Relaxed structures: LaAlO3

A uniaxial stress strained LaAlO3 along [11-20]. Positive strain is tensile. The atoms and the rest of the lattice relaxed, so that the only stress is the imposed one.

LaAlO3 (R-3c), +0.75% uniaxial strain along [11-20], relaxed in PBEsol:
{"group": "C2/c", "cell": {"a": 9.224, "b": 5.394, "c": 5.337, "beta": 125.34}, "sites": [["Al", "4d", 0.25, 0.25, 0.5], ["La", "4e", 0, 0.251, 0.75], ["O", "4e", 0, 0.2046, 0.25], ["O", "8f", 0.2267, 0.4993, 0.226]]}

LaAlO3 (R-3c), +1.5% uniaxial strain along [11-20], relaxed in PBEsol:
{"group": "C2/c", "cell": {"a": 9.206, "b": 5.434, "c": 5.334, "beta": 125.4}, "sites": [["Al", "4d", 0.25, 0.25, 0.5], ["La", "4e", 0, 0.2504, 0.75], ["O", "4e", 0, 0.2025, 0.25], ["O", "8f", 0.2258, 0.4994, 0.2252]]}

LaAlO3 (R-3c), +2.25% uniaxial strain along [11-20], relaxed in PBEsol:
{"group": "C2/c", "cell": {"a": 9.189, "b": 5.474, "c": 5.332, "beta": 125.47}, "sites": [["Al", "4d", 0.25, 0.25, 0.5], ["La", "4e", 0, 0.2499, 0.75], ["O", "4e", 0, 0.2006, 0.25], ["O", "8f", 0.225, 0.4999, 0.2248]]}

LaAlO3 (R-3c), +2.25% uniaxial strain along [11-20], other dimensions held, relaxed in PBEsol:
{"group": "C2/c", "cell": {"a": 9.232, "b": 5.474, "c": 5.336, "beta": 125.04}, "sites": [["Al", "4d", 0.25, 0.25, 0.5], ["La", "4e", 0, 0.2504, 0.75], ["O", "4e", 0, 0.201, 0.25], ["O", "8f", 0.2251, 0.4925, 0.2177]]}
